Relaxed structures: AlN

The amount of C in AlN was varied, by putting it in place of one N atom in cells of 54, 32 and 16 atoms. In each cell the atoms and the lattice relaxed.

AlN (Fm-3m), relaxed in AM05 (ABINIT):
{"group": "Fm-3m", "cell": {"a": 4.049}, "sites": [["Al", "4b", 0, 0, 0.5], ["N", "4a", 0, 0, 0]]}

C substituting for N in AlN (Fm-3m), 3.7% C, spin-polarized, relaxed in PBEsol (VASP):
{"group": "Fm-3m", "cell": {"a": 12.16}, "sites": [["Al", "4b", 0, 0, 0.5], ["Al", "24e", 0, 0, 0.1667], ["Al", "32f", 0.1667, 0.1667, 0.1667], ["Al", "48i", 0, 0.1666, 0.3334], ["C", "4a", 0, 0, 0], ["N", "24e", 0, 0, 0.3334], ["N", "32f", 0.1667, 0.1667, 0.3333], ["N", "48h", 0, 0.1678, 0.1678]]}

C substituting for N in AlN (Fm-3m), 6.25% C, spin-polarized, relaxed in PBEsol (VASP):
{"group": "Im-3m", "cell": {"a": 8.119}, "sites": [["Al", "8c", 0.25, 0.25, 0.25], ["Al", "12d", 0, 0.25, 0.5], ["Al", "12e", 0, 0, 0.2498], ["C", "2a", 0, 0, 0], ["N", "6b", 0, 0, 0.5], ["N", "24h", 0, 0.2517, 0.2517]]}

C substituting for N in AlN (Fm-3m), 12.5% C, relaxed in PBEsol (VASP):
{"group": "Fm-3m", "cell": {"a": 8.145}, "sites": [["Al", "8c", 0.25, 0.25, 0.25], ["Al", "24e", 0, 0, 0.2504], ["C", "4a", 0, 0, 0], ["N", "4b", 0, 0, 0.5], ["N", "24d", 0, 0.25, 0.25]]}

C substituting for N in AlN (Fm-3m), 12.5% C, relaxed in AM05 (ABINIT):
{"group": "Fm-3m", "cell": {"a": 8.151}, "sites": [["Al", "8c", 0.25, 0.25, 0.25], ["Al", "24e", 0, 0, 0.2504], ["C", "4a", 0, 0, 0], ["N", "4b", 0, 0, 0.5], ["N", "24d", 0, 0.25, 0.25]]}

C substituting for N in AlN (Fm-3m), 12.5% C, relaxed in r2SCAN (GPAW):
{"group": "Fm-3m", "cell": {"a": 8.149}, "sites": [["Al", "8c", 0.25, 0.25, 0.25], ["Al", "24e", 0, 0, 0.2503], ["C", "4a", 0, 0, 0], ["N", "4b", 0, 0, 0.5], ["N", "24d", 0, 0.25, 0.25]]}
